Co3Ni5Si8 (Pm)

The starting structure is that of NiSi (Pnma), with 3/8 of the Ni replaced by Co in one ordered arrangement.

The geometry is from PBE (VASP, 450 eV cutoff) under symmetry constraints. Single-point runs followed with LAK (VASP). Values from the machine-learned potential SevenNet-l3i5 follow a separate relaxation.

Computing times, on virtual CPUs of a shared server
Method | k-points | One run
PBE (VASP) | 6×10×3 | 2.5 min on 4 CPUs
LAK (VASP) | 6×10×3 | 11 min on 4 CPUs
SevenNet-l3i5 | n/a | 1.1 s on 1 CPU
One run is the wall time to compute the 16-atom cell from scratch, at fixed geometry with those k-points, plus any analysis of its bands, orbitals and charges, which differs between methods.

The density of states is a broadened average over interpolated bands, and can be 20% or more from the value at the Fermi level itself. The properties listed below are for a state with no moment on Co or Ni.

The crystal is monoclinic, Pm (No. 6), with a = 5.256 Å, b = 3.158 Å, c = 11.590 Å, β = 90.1°. Its sites are Si 1b (0.824, 1/2, 0.2833), 1a (0.183, 0, 0.2121), 1b (0.306, 1/2, 0.4600), 1a (0.688, 0, 0.0418), 1b (0.816, 1/2, 0.7870), 1a (0.181, 0, 0.7142), 1b (0.322, 1/2, 0.9692), 1a (0.682, 0, 0.5331); Co 1b (0.496, 1/2, 0.1542), 1a (0.004, 0, 0.4035), 1b (0.996, 1/2, 0.0959); Ni 1a (0.506, 0, 0.3457), 1a (0.505, 0, 0.8459), 1b (0.493, 1/2, 0.6536), 1a (0.006, 0, 0.9043), 1b (0.992, 1/2, 0.5961).

At 0 K, SevenNet-l3i5 finds no imaginary vibration in a supercell of 64 atoms.

Property | Method and value
Formation energy (eV/atom) | PBE gives −0.525, SevenNet-l3i5 gives −0.530
Volume per atom (Å³) | PBE gives 12.03, SevenNet-l3i5 gives 12.06
Bulk modulus (GPa) | SevenNet-l3i5 gives 173
Density of states within 0.4 eV of E_F (states/eV per atom) | PBE gives 0.34, LAK gives 0.30

It has no band gap in PBE, and the states at the Fermi level are mainly Co d and Ni d. The tight-binding model GFN1-xTB disagrees on the volume per atom, giving 13.14 Å³.